Crystal record: Ba2CuAuAs2 (C2/m)

This crystal was built from BaCuAs (P63/mmc) by replacing 50% of the Cu by Au in an ordered pattern.

r2SCAN: meta-GGA DFT (VASP), gave the structure
PBEsol: plane-wave DFT (GPAW), relaxed for itself
MACE-MPA-0: machine-learned potential, relaxed for itself

Computing times, on virtual CPUs of a shared Intel Xeon server
Method | k-points | One run
r2SCAN (VASP) | 7×7×7 | not given
r2SCAN (GPAW) | 7×7×7 | 32 min on 8 CPUs
PBEsol (GPAW) | 7×7×7 | 9.7 min on 8 CPUs
MACE-MPA-0 | n/a | under 1 s on 1 CPU
One run is the wall time to compute the 12-atom cell from scratch, at fixed geometry with those k-points, plus any analysis of its bands, orbitals and charges, which differs between methods.

The density of states is a broadened average over interpolated bands, and can be 20% or more from the value at the Fermi level itself.

data_Ba2CuAuAs2
_symmetry_space_group_name_H-M 'C2/m'
_symmetry_Int_Tables_number 12
_cell_length_a 19.939
_cell_length_b 4.454
_cell_length_c 7.719
_cell_angle_alpha 90
_cell_angle_beta 112.77
_cell_angle_gamma 90
loop_
_atom_site_label
_atom_site_fract_x
_atom_site_fract_y
_atom_site_fract_z
Cu1 0.1251 0 0.4558
Au1 0.3754 0 0.0396
As1 0.1253 0 0.7759
As2 0.6251 0 0.3048
Ba1 0.2474 0 0.2461
Ba2 0 0 0
Ba3 0 0.5 0.5

Formation energy (eV/atom): r2SCAN gives −1.003, PBEsol gives −0.843, MACE-MPA-0 gives −0.844
Volume per atom (Å³): r2SCAN gives 26.33, PBEsol gives 25.66, MACE-MPA-0 gives 26.99
Bulk modulus (GPa): MACE-MPA-0 gives 49
Density of states within 0.4 eV of E_F (states/eV per atom): r2SCAN gives 0.13, PBEsol gives 0.19

It has no band gap in r2SCAN.

At 0 K, MACE-MPA-0 finds no imaginary vibration in a supercell of 24 atoms.